Relaxed structures: BVO4

In BVO4 at 15 GPa, every O atom was replaced by S or Se. Each began in the structure of BVO4, and the atoms and the lattice relaxed at 15 GPa within its symmetry.

BVS4 (Cmmm), at 15 GPa, spin-polarized, relaxed in PBEsol (VASP):
{"group": "Cmmm", "cell": {"a": 7.107, "b": 7.638, "c": 2.976}, "sites": [["B", "2a", 0, 0, 0], ["S", "4h", 0.186, 0, 0.5], ["S", "4i", 0, 0.2828, 0], ["V", "2c", 0, 0.5, 0.5]]}

BVSe4 (Cmmm), at 15 GPa, spin-polarized, relaxed in PBEsol (VASP):
{"group": "Cmmm", "cell": {"a": 7.513, "b": 8.098, "c": 3.135}, "sites": [["B", "2a", 0, 0, 0], ["Se", "4h", 0.1897, 0, 0.5], ["Se", "4i", 0, 0.2824, 0], ["V", "2c", 0, 0.5, 0.5]]}
